Trigonal Cd3HgSb4P4 from first principles

Cd3HgSb4P4 was modelled from HgSbAs (R3m) by replacing 75% of the Hg by Cd in an ordered pattern, then replacing As by P.

How was it computed?
We optimised the atoms and lattice with plane-wave r2SCAN in our DFT code, keeping the symmetry. For comparison we relaxed it with PBEsol (our DFT code) and the machine-learned potential MACE-MPA-0.

Computing times, on virtual CPUs of a shared AMD EPYC server
Method | k-points | One run
r2SCAN (our DFT code) | 5×5×5 | 98 s on 1 CPU
PBEsol (our DFT code) | 5×5×5 | 50 s on 1 CPU
rSCAN (VASP) | 5×5×5 | not given
HSE06 (our DFT code) | 5×5×5 | 66 s on 8 CPUs
HISS (our DFT code) | 5×5×5 | 77 s on 8 CPUs
MACE-MPA-0 | n/a | under 1 s on 1 CPU
One run is the wall time to compute the 12-atom cell from scratch, at fixed geometry with those k-points, plus any analysis of its bands, orbitals and charges, which differs between methods.

The formation energy's elemental references include orthorhombic P. The density of states is a broadened average over interpolated bands, and can be 20% or more from the value at the Fermi level itself. The k-mesh alone can make changes of about 3% in the density of states, so its trend here is hardly resolved.

Where are the atoms?
data_Cd3HgSb4P4
_symmetry_space_group_name_H-M 'R3m'
_symmetry_Int_Tables_number 160
_cell_length_a 7.569
_cell_length_b 7.569
_cell_length_c 17.198
_cell_angle_alpha 90
_cell_angle_beta 90
_cell_angle_gamma 120
loop_
_atom_site_label
_atom_site_fract_x
_atom_site_fract_y
_atom_site_fract_z
P1 0 0 0.7801
P2 0.1685 0.337 0.1139
Sb1 0.3302 0.1651 0.2038
Sb2 0 0 0.5371
Hg1 0 0 0.0058
Cd1 0.5004 0.0007 0.0101

What is known of its stability?
At 0 K, r2SCAN finds no imaginary vibration at the zone centre, though MACE-MPA-0 finds almost no stiffness against one strain. In r2SCAN it is unstable against its elements.

What does the calculation predict?
Method | Formation energy (eV/atom) | Volume per atom (Å³) | Bulk modulus (GPa) | Density of states within 0.4 eV of E_F (states/eV per atom)
r2SCAN | 0.163 | 23.70 | n/a | 0.36
PBEsol | 0.126 | 22.64 | 48 | 0.37
MACE-MPA-0 | 0.138 | 25.83 | n/a | n/a

It has no band gap in r2SCAN. It has none in HSE06 or HISS either. With 7×7×7 k-points in place of 5×5×5, r2SCAN gives a density of states within 0.4 eV of E_F of 0.39 states/eV per atom.